NaSr2RbCl6 (R3)

This crystal was derived from NaSr2TlCl6 (R3) by replacing Tl by Rb.

How was it computed?
r2SCAN: meta-GGA DFT (our DFT code), gave the structure
HSE06: hybrid DFT (VASP), at the r2SCAN geometry
PBEsol: plane-wave DFT (our DFT code), relaxed for itself

Computing times, on virtual CPUs of a shared AMD EPYC server
Method | k-points | One run
r2SCAN (our DFT code) | 4×4×4 | 47 s on 1 CPU
PBEsol (our DFT code) | 4×4×4 | 28 s on 1 CPU
TPSS (VASP) | 4×4×4 | not given
DD-r2SCANH (VASP) | 2×2×2 | not given
HSE06 (VASP) | 2×2×2 | not given
One run is the wall time to compute the 10-atom cell from scratch, at fixed geometry with those k-points, plus any analysis of its bands, orbitals and charges, which differs between methods. One run of DD-r2SCANH (VASP) leaves out the run for its permittivity.

Where are the atoms?
The crystal is trigonal (R3). Its primitive cell in fractional coordinates:
a, b, c = 7.87, 7.87, 7.87 Å; α, β, γ = 57.1°, 57.1°, 57.1°
Na 0.9991 0.9991 0.9991
Cl 0.0776 0.402 0.7028
Cl 0.402 0.7028 0.0776
Cl 0.7028 0.0776 0.402
Cl 0.957 0.5922 0.146
Cl 0.5922 0.146 0.957
Cl 0.146 0.957 0.5922
Sr 0.797 0.797 0.797
Sr 0.3061 0.3061 0.3061
Rb 0.5206 0.5206 0.5206

Rb has 6 Cl at 3.18 to 3.43 Å; Na has 6 Cl at 2.90 Å; Sr has 6 Cl at 2.86 to 2.92 Å.

What is known of its stability?
At 0 K, r2SCAN finds no imaginary vibration at the zone centre.

What does the calculation predict?
Band gap (eV): r2SCAN gives 5.90, HSE06 gives 6.57, PBEsol gives 5.19
Formation energy (eV/atom): r2SCAN gives −2.540, PBEsol gives −2.277
Volume per atom (Å³): r2SCAN gives 32.16, PBEsol gives 31.34
Mean static permittivity: r2SCAN gives 5.8, PBEsol gives 6.2
Bulk modulus (GPa): PBEsol gives 22
Harmonic-mean electron mass (m_e): r2SCAN gives 0.446, PBEsol gives 0.429

In r2SCAN the gap is nearly direct; the valence edge is mainly Cl p; the conduction edge is mainly Rb s, Sr s and Cl s. The hybrid DD-r2SCANH in the program VASP disagrees on the band gap, giving 8.80 eV.